Tetragonal Co8NiB2Si4 from first principles

The starting structure is that of Ni9B2Si4 (I-42m), with the Ni on one of its sites replaced by Co.

Method
VASP relaxed the atoms and the lattice in PBE, with PBE PAW potentials (B, Si, Co, Ni_pv), a 520 eV cutoff, Gaussian smearing of 0.1 eV and 7×7×7 k-points along the computed cell's own vectors. The spins are collinear and spin–orbit coupling is left out, so no moment has an orbital part. An atom's moment is the part within a sphere round it, so the atoms' moments needn't add up to the cell's. In a test, a search of spin orders like the one below ended with antiparallel spins for three in four known antiferromagnets, and with parallel ones for seven in eight ferromagnets.

Computing times, on virtual CPUs of a shared Intel Xeon server
Method | k-points | Work | Runs | Total CPU time
PBE (VASP) | 7×7×7 | 1 cell of 15 atoms, relaxed | 4 | 90 min
A total includes any relaxation, mostly from another method's geometry, and further runs for band edges, spin states, other properties or references, whose cells and meshes can differ.

The PBE formation energy is against the pure elements, each relaxed by the same method, and has no fitted corrections. In a test on known compounds, such values lay typically 0.05 eV per atom from measured enthalpies, and over 0.18 in one case of ten. It doesn't show whether the crystal is stable against other compounds.

Results
Net spin moment of the 15-atom cell: PBE gives 1.67 μB
Formation energy: PBE gives −0.454 eV/atom
Volume: PBE gives 10.15 Å³ per atom

In PBE the state given has parallel spins, and no gap or one of under 0.1 eV. Its spins started with sizes of 2.5 μB on Co and 1.5 μB on Ni. The crystal was first relaxed from a start with parallel spins, and two other patterns of signs were then tried at that geometry. The first state is the one given. The nearest other had no atom with a moment of 0.1 μB or more, with a net moment of 0.02 μB for this cell, and lay 1 meV per atom of Co or Ni above it. So small a difference leaves the true order open. The relaxation kept the symmetry of the atoms and their starting spins. Any distortions of under 0.02 Å were then averaged out.

Structure
The crystal is tetragonal, I-42m (No. 121), with a = 8.560 Å, c = 4.154 Å. These and the sites are of the conventional cell, and the computed one has 15 atoms.

Element | Site | Position | Spin moment in PBE (μB)
B | 4c | 0, 1/2, 0 | 0.00
Si | 8i | 0.1578, 0.1578, 0.2124 | −0.01
Co | 16j | 0.2036, 0.4231, 0.2474 | 0.22
Ni | 2b | 0, 0, 1/2 | 0.02